Relaxed structures: Mg3NF3

In Mg3NF3, every Mg atom was replaced by Ca or Sr. Each began in the structure of Mg3NF3, and the atoms and the lattice relaxed within its symmetry.

Mg3NF3 (Pm-3m), relaxed in r2SCAN (VASP):
{"group": "Pm-3m", "cell": {"a": 4.193}, "sites": [["F", "3d", 0, 0, 0.5], ["Mg", "3c", 0, 0.5, 0.5], ["N", "1b", 0.5, 0.5, 0.5]]}

Mg3NF3 (Pm-3m), relaxed in optPBE-vdW (VASP):
{"group": "Pm-3m", "cell": {"a": 4.247}, "sites": [["F", "3d", 0, 0, 0.5], ["Mg", "3c", 0, 0.5, 0.5], ["N", "1b", 0.5, 0.5, 0.5]]}

Ca3NF3 (Pm-3m), relaxed in LDA (Quantum ESPRESSO):
{"group": "Pm-3m", "cell": {"a": 4.685}, "sites": [["Ca", "3c", 0, 0.5, 0.5], ["F", "3d", 0, 0, 0.5], ["N", "1b", 0.5, 0.5, 0.5]]}

Sr3NF3 (Pm-3m), relaxed in optPBE-vdW (VASP):
{"group": "Pm-3m", "cell": {"a": 5.19}, "sites": [["F", "3d", 0, 0, 0.5], ["N", "1b", 0.5, 0.5, 0.5], ["Sr", "3c", 0, 0.5, 0.5]]}

Sr3NF3 (Pm-3m), relaxed in LDA (Quantum ESPRESSO):
{"group": "Pm-3m", "cell": {"a": 5.038}, "sites": [["F", "3d", 0, 0, 0.5], ["N", "1b", 0.5, 0.5, 0.5], ["Sr", "3c", 0, 0.5, 0.5]]}
